Relaxed structures: Pt2Ag

In Pt2Ag, one Pt atom in 24 (site 1 of 4) was replaced by Co or Au. All runs used one cell of 36 atoms, in which the atoms and the lattice relaxed.

Pt2Ag (P3), relaxed in r2SCAN:
{"group": "P3", "cell": {"a": 5.6, "c": 6.973}, "sites": [["Ag", "1c", "2/3", "1/3", 0.672], ["Ag", "3d", 0.0017, 0.5009, 0.0122], ["Pt", "1a", 0, 0, 0.9991], ["Pt", "1b", "1/3", "2/3", 0.3634], ["Pt", "3d", 0.1652, 0.8348, 0.6789], ["Pt", "3d", 0.3271, 0.1634, 0.338]]}

Pt2Ag (P3), relaxed in PBEsol:
{"group": "P3", "cell": {"a": 5.564, "c": 6.902}, "sites": [["Ag", "1c", "2/3", "1/3", 0.327], ["Ag", "3d", 0.0016, 0.5008, 0.9882], ["Pt", "1a", 0, 0, 0.9992], ["Pt", "1b", "1/3", "2/3", 0.6394], ["Pt", "3d", 0.1653, 0.3307, 0.3215], ["Pt", "3d", 0.3279, 0.1641, 0.6611]]}

Pt2Ag (P3), relaxed in HSE06:
{"group": "P3", "cell": {"a": 5.594, "c": 6.968}, "sites": [["Ag", "1c", "2/3", "1/3", 0.671], ["Ag", "3d", 0.0019, 0.501, 0.0128], ["Pt", "1a", 0, 0, 0.997], ["Pt", "1b", "1/3", "2/3", 0.366], ["Pt", "3d", 0.1652, 0.3304, 0.6786], ["Pt", "3d", 0.3259, 0.1628, 0.3379]]}

Pt2Ag (P3), relaxed in HSEsol:
{"group": "P3", "cell": {"a": 5.542, "c": 6.893}, "sites": [["Ag", "1c", "2/3", "1/3", 0.672], ["Ag", "3d", 0.0017, 0.5009, 0.0124], ["Pt", "1a", 0, 0, 0.9981], ["Pt", "1b", "1/3", "2/3", 0.3641], ["Pt", "3d", 0.1653, 0.3306, 0.6787], ["Pt", "3d", 0.3266, 0.1631, 0.3381]]}

Co substituting for Pt (site 1 of 4) in Pt2Ag (P3), 1 in 24, spin-polarized, relaxed in r2SCAN:
{"group": "R3", "cell": {"a": 9.68, "c": 20.889}, "sites": [["Ag", "9b", 0, 0.6668, 0.7758], ["Ag", "9b", 0.0003, 0.4989, 0.9961], ["Ag", "9b", 0.0026, 0.5007, 0.6627], ["Ag", "9b", 0.1676, 0.3364, 0.6627], ["Co", "3a", 0, 0, 0.9988], ["Pt", "3a", 0, 0, 0.3335], ["Pt", "3a", 0, 0, 0.667], ["Pt", "9b", 0, 0.1638, 0.1051], ["Pt", "9b", 0.0006, 0.1654, 0.7739], ["Pt", "9b", 0.0008, 0.8367, 0.8882], ["Pt", "9b", 0.0014, 0.3343, 0.5468], ["Pt", "9b", 0.1636, 0.1635, 0.2201], ["Pt", "9b", 0.1643, 0.1637, 0.5542], ["Pt", "9b", 0.1661, 0.0006, 0.4407]]}

Co substituting for Pt (site 1 of 4) in Pt2Ag (P3), 1 in 24, spin-polarized, relaxed in PBEsol:
{"group": "R3", "cell": {"a": 9.615, "c": 20.66}, "sites": [["Ag", "9b", 0.0002, 0.499, 0.9962], ["Ag", "9b", 0.0005, 0.6669, 0.4423], ["Ag", "9b", 0.0032, 0.5011, 0.6628], ["Ag", "9b", 0.1678, 0.3368, 0.6628], ["Co", "3a", 0, 0, 0.9999], ["Pt", "3a", 0, 0, 0.3328], ["Pt", "3a", 0, 0, 0.6664], ["Pt", "9b", 0, 0.3329, 0.8806], ["Pt", "9b", 0.0002, 0.1636, 0.1052], ["Pt", "9b", 0.0005, 0.837, 0.8882], ["Pt", "9b", 0.0007, 0.1657, 0.7741], ["Pt", "9b", 0.1641, 0.1638, 0.2198], ["Pt", "9b", 0.1644, 0.1643, 0.5538], ["Pt", "9b", 0.1663, 0.0009, 0.4406]]}

Au substituting for Pt (site 1 of 4) in Pt2Ag (P3), 1 in 24, relaxed in r2SCAN:
{"group": "R3", "cell": {"a": 9.697, "c": 21.001}, "sites": [["Ag", "9b", 0.0001, 0.499, 0.996], ["Ag", "9b", 0.0004, 0.6661, 0.7754], ["Ag", "9b", 0.1656, 0.3334, 0.996], ["Ag", "9b", 0.166, 0.3335, 0.6625], ["Au", "3a", 0, 0, 0.9994], ["Pt", "3a", 0, 0, 0.3339], ["Pt", "3a", 0, 0, 0.6667], ["Pt", "9b", 0.0005, 0.1654, 0.4406], ["Pt", "9b", 0.0005, 0.8369, 0.221], ["Pt", "9b", 0.0007, 0.8342, 0.8857], ["Pt", "9b", 0.0023, 0.3341, 0.5463], ["Pt", "9b", 0.1641, 0.1631, 0.554], ["Pt", "9b", 0.1649, 0.0002, 0.7733], ["Pt", "9b", 0.1663, 0.4995, 0.7754]]}

Au substituting for Pt (site 1 of 4) in Pt2Ag (P3), 1 in 24, relaxed in PBEsol:
{"group": "R3", "cell": {"a": 9.636, "c": 20.775}, "sites": [["Ag", "9b", 0.0001, 0.4991, 0.9961], ["Ag", "9b", 0.0004, 0.6661, 0.7751], ["Ag", "9b", 0.1657, 0.3334, 0.9961], ["Ag", "9b", 0.166, 0.3334, 0.6626], ["Au", "3a", 0, 0, 0.9989], ["Pt", "3a", 0, 0, 0.3333], ["Pt", "3a", 0, 0, 0.6662], ["Pt", "9b", 0.0004, 0.1655, 0.4407], ["Pt", "9b", 0.0004, 0.8364, 0.2206], ["Pt", "9b", 0.0006, 0.8341, 0.8855], ["Pt", "9b", 0.0019, 0.334, 0.5472], ["Pt", "9b", 0.1643, 0.1635, 0.5536], ["Pt", "9b", 0.1652, 0.0002, 0.7736], ["Pt", "9b", 0.1664, 0.4995, 0.7754]]}

Au substituting for Pt (site 1 of 4) in Pt2Ag (P3), 1 in 24, relaxed in HSE06:
{"group": "R3", "cell": {"a": 9.684, "c": 21.005}, "sites": [["Ag", "9b", 0, 0.4989, 0.6625], ["Ag", "9b", 0.0002, 0.4989, 0.9958], ["Ag", "9b", 0.0004, 0.666, 0.7757], ["Ag", "9b", 0.1661, 0.3336, 0.6623], ["Au", "3a", 0, 0, 0.9994], ["Pt", "3a", 0, 0, 0.3345], ["Pt", "3a", 0, 0, 0.6673], ["Pt", "9b", 0.0004, 0.1653, 0.4407], ["Pt", "9b", 0.0007, 0.8378, 0.221], ["Pt", "9b", 0.001, 0.8345, 0.8856], ["Pt", "9b", 0.0032, 0.3344, 0.5459], ["Pt", "9b", 0.1637, 0.1622, 0.554], ["Pt", "9b", 0.1646, 0.0002, 0.7734], ["Pt", "9b", 0.166, 0.4992, 0.7755]]}

Au substituting for Pt (site 1 of 4) in Pt2Ag (P3), 1 in 24, relaxed in HSEsol:
{"group": "R3", "cell": {"a": 9.595, "c": 20.771}, "sites": [["Ag", "9b", 0.0001, 0.499, 0.6627], ["Ag", "9b", 0.0001, 0.499, 0.9959], ["Ag", "9b", 0.0004, 0.6661, 0.7753], ["Ag", "9b", 0.1662, 0.3337, 0.6624], ["Au", "3a", 0, 0, 0.9992], ["Pt", "3a", 0, 0, 0.3342], ["Pt", "3a", 0, 0, 0.6669], ["Pt", "9b", 0.0004, 0.1654, 0.4407], ["Pt", "9b", 0.0007, 0.8373, 0.2209], ["Pt", "9b", 0.0009, 0.8343, 0.8856], ["Pt", "9b", 0.0028, 0.3343, 0.5464], ["Pt", "9b", 0.1641, 0.1627, 0.5539], ["Pt", "9b", 0.1648, 0.0002, 0.7734], ["Pt", "9b", 0.166, 0.4992, 0.7754]]}
